Relaxed structures: C42H28

In C42H28, every H atom was replaced by F or Cl. Each began in the structure of C42H28, and the atoms and the lattice relaxed within its symmetry.

C42H28 (P-1), relaxed in r2SCAN+rVV10:
{"group": "P-1", "cell": {"a": 6.96, "b": 8.339, "c": 11.783, "alpha": 92.8, "beta": 105.64, "gamma": 95.95}, "sites": [["C", "2i", 0.0269, 0.419, 0.206], ["C", "2i", 0.0369, 0.1922, 0.5768], ["C", "2i", 0.0739, 0.7798, 0.0034], ["C", "2i", 0.0981, 0.2489, 0.6953], ["C", "2i", 0.1031, 0.2127, 0.0802], ["C", "2i", 0.1137, 0.2718, 0.4945], ["C", "2i", 0.1531, 0.3127, 0.1869], ["C", "2i", 0.1571, 0.5653, 0.8802], ["C", "2i", 0.2108, 0.6699, 0.9878], ["C", "2i", 0.2388, 0.3858, 0.7341], ["C", "2i", 0.2527, 0.4091, 0.532], ["C", "2i", 0.2906, 0.4611, 0.8577], ["C", "2i", 0.3134, 0.4658, 0.6507], ["C", "2i", 0.3688, 0.9231, 0.7712], ["C", "2i", 0.3896, 0.8075, 0.2632], ["C", "2i", 0.3988, 0.6695, 0.0698], ["C", "2i", 0.4195, 0.0568, 0.8534], ["C", "2i", 0.439, 0.9411, 0.3451], ["C", "2i", 0.4393, 0.924, 0.6715], ["C", "2i", 0.4614, 0.8061, 0.1635], ["C", "2i", 0.4721, 0.4461, 0.9453], ["H", "2i", 0.0373, 0.1862, 0.7588], ["H", "2i", 0.0639, 0.2278, 0.4019], ["H", "2i", 0.0643, 0.4924, 0.289], ["H", "2i", 0.0719, 0.9146, 0.4516], ["H", "2i", 0.1124, 0.8583, 0.0841], ["H", "2i", 0.2059, 0.1296, 0.0661], ["H", "2i", 0.2742, 0.8186, 0.7854], ["H", "2i", 0.2909, 0.3016, 0.2542], ["H", "2i", 0.2955, 0.7022, 0.2766], ["H", "2i", 0.3124, 0.4741, 0.4689], ["H", "2i", 0.3639, 0.0559, 0.9309], ["H", "2i", 0.3816, 0.9398, 0.4219], ["H", "2i", 0.3989, 0.8204, 0.6067], ["H", "2i", 0.4197, 0.5739, 0.6802]]}

C42F28 (P-1), relaxed in rVV10:
{"group": "P-1", "cell": {"a": 7.408, "b": 9.011, "c": 13.014, "alpha": 79.0, "beta": 83.09, "gamma": 84.89}, "sites": [["C", "2i", 0.0153, 0.2239, 0.8979], ["C", "2i", 0.0834, 0.2963, 0.7963], ["C", "2i", 0.0854, 0.2513, 0.9845], ["C", "2i", 0.1597, 0.0859, 0.3147], ["C", "2i", 0.1814, 0.2138, 0.2366], ["C", "2i", 0.2051, 0.4054, 0.7851], ["C", "2i", 0.2334, 0.3476, 0.9763], ["C", "2i", 0.274, 0.9551, 0.3076], ["C", "2i", 0.2872, 0.4371, 0.8729], ["C", "2i", 0.3164, 0.2187, 0.1513], ["C", "2i", 0.3266, 0.4087, 0.4146], ["C", "2i", 0.3364, 0.3488, 0.0606], ["C", "2i", 0.3737, 0.4616, 0.3078], ["C", "2i", 0.3998, 0.7421, 0.7], ["C", "2i", 0.4101, 0.9566, 0.2236], ["C", "2i", 0.4196, 0.2778, 0.4644], ["C", "2i", 0.4283, 0.5361, 0.8618], ["C", "2i", 0.4298, 0.0869, 0.147], ["C", "2i", 0.4434, 0.7984, 0.5935], ["C", "2i", 0.4774, 0.451, 0.051], ["C", "2i", 0.4896, 0.6114, 0.7519], ["F", "2i", 0.0034, 0.1852, 0.0789], ["F", "2i", 0.0272, 0.2566, 0.7117], ["F", "2i", 0.0296, 0.0869, 0.3964], ["F", "2i", 0.0663, 0.338, 0.244], ["F", "2i", 0.1213, 0.8687, 0.0924], ["F", "2i", 0.1938, 0.4823, 0.4695], ["F", "2i", 0.2513, 0.4742, 0.6847], ["F", "2i", 0.2519, 0.8292, 0.3807], ["F", "2i", 0.2652, 0.8172, 0.7541], ["F", "2i", 0.2858, 0.5901, 0.2604], ["F", "2i", 0.3529, 0.9252, 0.5472], ["F", "2i", 0.376, 0.2253, 0.5676], ["F", "2i", 0.4353, 0.9157, 0.9331], ["F", "2i", 0.4774, 0.1682, 0.7841]]}

C42F28 (P-1), relaxed in r2SCAN+D3(BJ):
{"group": "P-1", "cell": {"a": 7.482, "b": 8.964, "c": 13.005, "alpha": 77.47, "beta": 83.75, "gamma": 85.4}, "sites": [["C", "2i", 0.0162, 0.2289, 0.8995], ["C", "2i", 0.0825, 0.3037, 0.7977], ["C", "2i", 0.0883, 0.2527, 0.9858], ["C", "2i", 0.1661, 0.0716, 0.3138], ["C", "2i", 0.1872, 0.2037, 0.2367], ["C", "2i", 0.206, 0.4111, 0.7856], ["C", "2i", 0.2355, 0.3486, 0.977], ["C", "2i", 0.2797, 0.9428, 0.3069], ["C", "2i", 0.2886, 0.4401, 0.873], ["C", "2i", 0.3198, 0.214, 0.1523], ["C", "2i", 0.3263, 0.4012, 0.412], ["C", "2i", 0.3379, 0.3474, 0.0614], ["C", "2i", 0.373, 0.4553, 0.3051], ["C", "2i", 0.4007, 0.7453, 0.6968], ["C", "2i", 0.414, 0.9497, 0.224], ["C", "2i", 0.4201, 0.2723, 0.4649], ["C", "2i", 0.4292, 0.5388, 0.8615], ["C", "2i", 0.4323, 0.0838, 0.1481], ["C", "2i", 0.4429, 0.8017, 0.5899], ["C", "2i", 0.4776, 0.4499, 0.0512], ["C", "2i", 0.4906, 0.6157, 0.7516], ["F", "2i", 0.0096, 0.1844, 0.0795], ["F", "2i", 0.0233, 0.2683, 0.7144], ["F", "2i", 0.0377, 0.0666, 0.3932], ["F", "2i", 0.0736, 0.3247, 0.2437], ["F", "2i", 0.1187, 0.8622, 0.0903], ["F", "2i", 0.1944, 0.4712, 0.4638], ["F", "2i", 0.2519, 0.48, 0.6856], ["F", "2i", 0.2585, 0.8141, 0.3784], ["F", "2i", 0.2672, 0.8168, 0.7476], ["F", "2i", 0.2851, 0.5811, 0.2553], ["F", "2i", 0.3513, 0.9245, 0.5403], ["F", "2i", 0.3779, 0.2203, 0.5675], ["F", "2i", 0.4368, 0.9142, 0.9306], ["F", "2i", 0.476, 0.1725, 0.7834]]}

C42F28 (P-1), relaxed in r2SCAN+rVV10:
{"group": "P-1", "cell": {"a": 7.423, "b": 8.832, "c": 12.941, "alpha": 77.51, "beta": 83.84, "gamma": 85.33}, "sites": [["C", "2i", 0.0108, 0.2265, 0.9], ["C", "2i", 0.0785, 0.3011, 0.7976], ["C", "2i", 0.0822, 0.2522, 0.9867], ["C", "2i", 0.1651, 0.0666, 0.3156], ["C", "2i", 0.1847, 0.2006, 0.2381], ["C", "2i", 0.2013, 0.4112, 0.7853], ["C", "2i", 0.2308, 0.3492, 0.9775], ["C", "2i", 0.281, 0.9366, 0.3087], ["C", "2i", 0.2842, 0.4415, 0.8731], ["C", "2i", 0.3177, 0.2116, 0.1531], ["C", "2i", 0.3244, 0.402, 0.4125], ["C", "2i", 0.3352, 0.3471, 0.062], ["C", "2i", 0.3723, 0.4555, 0.3051], ["C", "2i", 0.3991, 0.7482, 0.6949], ["C", "2i", 0.4158, 0.9444, 0.2253], ["C", "2i", 0.4192, 0.272, 0.4667], ["C", "2i", 0.427, 0.5404, 0.8612], ["C", "2i", 0.4326, 0.0803, 0.1489], ["C", "2i", 0.442, 0.8038, 0.5875], ["C", "2i", 0.4775, 0.4494, 0.0514], ["C", "2i", 0.4894, 0.6172, 0.7508], ["F", "2i", 0.0019, 0.1847, 0.081], ["F", "2i", 0.0215, 0.2626, 0.7138], ["F", "2i", 0.036, 0.061, 0.3956], ["F", "2i", 0.0696, 0.3233, 0.2456], ["F", "2i", 0.1251, 0.8661, 0.0898], ["F", "2i", 0.1898, 0.4731, 0.4635], ["F", "2i", 0.2482, 0.48, 0.6846], ["F", "2i", 0.2614, 0.8058, 0.3807], ["F", "2i", 0.2643, 0.8221, 0.7451], ["F", "2i", 0.2831, 0.582, 0.2536], ["F", "2i", 0.3492, 0.9279, 0.5367], ["F", "2i", 0.3757, 0.2205, 0.5699], ["F", "2i", 0.4352, 0.9168, 0.9302], ["F", "2i", 0.4719, 0.179, 0.7824]]}
